Relaxed structures: AgHgSI

Films of AgHgSI with (010) faces were cut to different thicknesses. Each has the bulk's composition, and bare surfaces. The in-plane lattice was held at the bulk's, and all atoms relaxed.

AgHgSI (P212121), relaxed in HSE06:
{"group": "P2_12_12_1", "cell": {"a": 7.218, "b": 7.845, "c": 8.832}, "sites": [["Ag", "4a", 0.0887, 0.1735, 0.3906], ["Hg", "4a", 0.239, 0.7339, 0.4944], ["I", "4a", 0.0109, 0.8777, 0.8634], ["S", "4a", 0.008, 0.3541, 0.1447]]}

AgHgSI (P212121), relaxed in r2SCAN+D4:
{"group": "P2_12_12_1", "cell": {"a": 7.109, "b": 7.727, "c": 8.521}, "sites": [["Ag", "4a", 0.1052, 0.1714, 0.3936], ["Hg", "4a", 0.2484, 0.2708, 0.9855], ["I", "4a", 0.0084, 0.3809, 0.6463], ["S", "4a", 0.0003, 0.3588, 0.1534]]}

The (010) surface of AgHgSI (P212121), 3.8 Å film, relaxed in HSE06:
8
Lattice="8.7881 0 0 0 7.2047 0 0 0 14.9613" pbc="T T F"
S 1.102 3.614 6.467
I 5.78 3.687 6.721
Ag 3.303 2.691 7.249
Hg 8.552 1.92 7.422
Hg 0.236 5.522 7.539
Ag 5.485 6.293 7.712
I 3.008 0.085 8.24
S 7.686 0.012 8.494

The (010) surface of AgHgSI (P212121), 3.8 Å film, relaxed in PBEsol:
8
Lattice="8.5131 0 0 0 7.0526 0 0 0 14.9613" pbc="T T F"
S 1.034 3.565 6.345
I 5.559 3.57 6.782
Ag 3.091 2.596 7.187
Hg 8.21 1.929 7.414
Hg 0.303 5.456 7.548
Ag 5.423 6.122 7.774
I 2.954 0.044 8.18
S 7.479 0.039 8.616

The (010) surface of AgHgSI (P212121), 3.8 Å film, relaxed in r2SCAN:
8
Lattice="8.6323 0 0 0 7.152 0 0 0 14.9613" pbc="T T F"
S 1.097 3.612 6.418
I 5.669 3.651 6.643
Ag 3.223 2.645 7.275
Hg 8.407 1.917 7.415
Hg 0.226 5.493 7.546
Ag 5.41 6.221 7.687
I 2.963 0.075 8.318
S 7.535 0.036 8.543

The (010) surface of AgHgSI (P212121), 7.6 Å film, relaxed in HSE06:
16
Lattice="8.7881 0 0 0 7.2047 0 0 0 18.7389" pbc="T T F"
I 5.724 3.588 6.325
S 1.213 3.614 6.572
Hg 8.562 1.957 7.438
Ag 5.412 6.077 7.438
Hg 0.158 5.461 7.555
Ag 3.414 3.054 7.796
S 7.565 0.002 8.347
I 3.104 0.1 8.265
S 3.171 3.6 10.392
I 7.498 3.503 10.474
Ag 7.808 0.548 10.942
Hg 4.552 5.346 11.184
Hg 4.168 1.645 11.301
Ag 1.018 4.73 11.3
S 5.607 7.193 12.167
I 1.33 0.014 12.414

The (010) surface of AgHgSI (P212121), 7.6 Å film, relaxed in PBEsol:
16
Lattice="8.5131 0 0 0 7.0526 0 0 0 18.7389" pbc="T T F"
I 5.604 3.381 6.338
S 1.272 3.473 6.609
Hg 8.223 1.912 7.486
Hg 0.234 5.312 7.63
Ag 5.129 5.634 7.776
Ag 3.38 3.176 7.927
I 2.971 0.093 8.381
S 7.24 6.973 8.379
I 7.227 3.433 10.358
S 2.983 3.606 10.36
Ag 7.637 0.351 10.812
Ag 0.872 4.945 10.963
Hg 4.49 5.267 11.109
Hg 3.966 1.614 11.253
S 5.528 0.053 12.13
I 1.348 0.145 12.401

The (010) surface of AgHgSI (P212121), 7.6 Å film, relaxed in r2SCAN:
16
Lattice="8.6323 0 0 0 7.152 0 0 0 18.7389" pbc="T T F"
I 5.674 3.429 6.254
S 1.281 3.511 6.593
Hg 8.461 1.844 7.447
Hg 0.137 5.321 7.56
Ag 5.15 5.738 7.621
Ag 3.461 3.251 7.94
S 7.351 7.065 8.309
I 3.014 0.112 8.36
I 7.33 3.464 10.379
S 3.035 3.663 10.43
Ag 7.777 0.325 10.799
Ag 0.834 4.99 11.118
Hg 4.454 5.407 11.178
Hg 4.145 1.732 11.292
S 5.597 0.065 12.146
I 1.358 0.147 12.484

The (010) surface of AgHgSI (P212121), 11.3 Å film, relaxed in HSE06:
24
Lattice="8.7881 0 0 0 7.2047 0 0 0 22.5165" pbc="T T F"
I 5.686 3.593 6.255
S 1.232 3.628 6.491
Hg 8.572 1.96 7.318
Ag 5.324 6.074 7.342
Hg 0.133 5.455 7.463
Ag 3.397 3.073 7.786
S 7.522 0.012 8.186
I 3.094 0.141 8.275
I 7.55 3.545 10.283
S 3.148 3.633 10.391
Ag 7.787 0.626 10.713
Hg 4.496 5.389 11.207
Hg 4.292 1.787 11.309
Ag 1.002 4.228 11.803
S 5.641 0.031 12.126
I 1.238 7.147 12.234
I 5.694 3.744 14.242
S 1.267 3.614 14.331
Ag 5.391 6.675 14.73
Hg 8.655 1.853 15.053
Ag 3.464 2.471 15.174
Hg 0.217 5.562 15.199
S 7.556 0.026 16.026
I 3.102 7.195 16.261

The (010) surface of AgHgSI (P212121), 11.3 Å film, relaxed in PBEsol:
24
Lattice="8.5131 0 0 0 7.0526 0 0 0 22.5165" pbc="T T F"
I 5.566 3.423 6.366
S 1.254 3.539 6.585
Hg 8.223 1.947 7.43
Hg 0.21 5.366 7.628
Ag 5.096 5.693 7.753
Ag 3.323 3.159 7.934
I 2.958 0.134 8.41
S 7.215 7.038 8.354
I 7.275 3.593 10.291
S 2.97 3.567 10.387
Ag 7.54 0.752 10.73
Hg 4.504 5.185 11.186
Hg 4.009 1.659 11.33
Ag 0.973 4.279 11.786
S 5.544 0.041 12.129
I 1.238 0.067 12.225
I 5.555 3.66 14.106
S 1.299 3.512 14.163
Ag 5.19 6.685 14.582
Ag 3.417 2.167 14.763
Hg 8.303 1.84 14.888
Hg 0.29 5.473 15.086
S 7.259 0.013 15.932
I 2.947 6.949 16.151

The (010) surface of AgHgSI (P212121), 11.3 Å film, relaxed in r2SCAN:
24
Lattice="8.6323 0 0 0 7.152 0 0 0 22.5165" pbc="T T F"
I 5.657 3.471 6.21
S 1.287 3.578 6.526
Hg 8.467 1.895 7.343
Hg 0.131 5.377 7.506
Ag 5.111 5.782 7.538
Ag 3.437 3.254 7.898
S 7.329 7.132 8.201
I 3.027 0.171 8.344
I 7.368 3.601 10.259
S 3.021 3.669 10.407
Ag 7.72 0.66 10.635
Hg 4.414 5.42 11.188
Hg 4.218 1.844 11.329
Ag 0.912 4.236 11.881
S 5.611 0.093 12.11
I 1.264 0.025 12.257
I 5.606 3.747 14.173
S 1.304 3.556 14.315
Ag 5.196 6.83 14.619
Hg 8.501 1.801 15.011
Ag 3.522 2.206 14.979
Hg 0.165 5.471 15.173
S 7.346 0.002 15.991
I 2.976 7.047 16.306

The (010) surface of AgHgSI (P212121), 11.3 Å film, relaxed in r2SCAN+D4:
24
Lattice="8.5243 0 0 0 7.1125 0 0 0 22.5165" pbc="T T F"
I 5.6 3.425 6.201
S 1.307 3.562 6.518
Hg 8.362 1.897 7.339
Hg 0.176 5.36 7.523
Ag 5.084 5.707 7.596
Ag 3.424 3.2 7.936
S 7.253 7.096 8.236
I 2.995 0.152 8.375
I 7.241 3.611 10.236
S 2.956 3.655 10.409
Ag 7.66 0.7 10.645
Hg 4.365 5.401 11.168
Hg 4.159 1.845 11.348
Ag 0.864 4.256 11.871
S 5.568 0.098 12.107
I 1.283 0.055 12.28
I 5.529 3.708 14.141
S 1.271 3.54 14.281
Ag 5.101 6.756 14.58
Ag 3.441 2.151 14.92
Hg 8.349 1.803 14.994
Hg 0.162 5.453 15.177
S 7.217 0.005 15.999
I 2.925 6.981 16.316
